Relaxed structures: ZrCuSiAs

Films of ZrCuSiAs with (100) faces were cut to different thicknesses. Each has the bulk's composition, and bare surfaces. Indices refer to the conventional cell of the ordered crystal (P4/nmm). The in-plane lattice was held at the bulk's, and all atoms relaxed.

The (100) surface of ZrCuSiAs (P4/nmm), 3.6 Å film, relaxed in PBEsol (VASP):
8
Lattice="3.6396 0 0 0 9.5137 0 0 0 14.82" pbc="T T F"
As 0 3.711 5.947
Cu 1.82 5.138 6.523
Si 1.82 9.162 6.747
Zr 1.82 2.307 7.333
Zr 0 7.207 7.487
Si 0 0.351 8.073
Cu 0 4.376 8.297
As 1.82 5.802 8.873
